Relaxed structures: ScAg2

The amount of Hf in ScAg2 was varied, by putting it in place of one Sc atom in cells of 27 and 15 atoms. In each cell the atoms and the lattice relaxed.

Hf substituting for Sc in ScAg2 (I4/mmm), 11.1% Hf, relaxed in PBE:
{"group": "I4/mmm", "cell": {"a": 10.694, "c": 8.966}, "sites": [["Ag", "4e", 0, 0, 0.3333], ["Ag", "16m", 0.166, 0.166, 0.1667], ["Ag", "16n", 0, 0.3339, 0.3338], ["Hf", "2a", 0, 0, 0], ["Sc", "8h", 0.1666, 0.1666, 0.5], ["Sc", "8i", 0, 0.3332, 0]]}

Hf substituting for Sc in ScAg2 (I4/mmm), 20% Hf, relaxed in PBE:
{"group": "I4/m", "cell": {"a": 7.972, "c": 8.957}, "sites": [["Ag", "4e", 0, 0, 0.3337], ["Ag", "16i", 0.0983, 0.7019, 0.1666], ["Hf", "2a", 0, 0, 0], ["Sc", "8h", 0.0999, 0.7, 0.5]]}
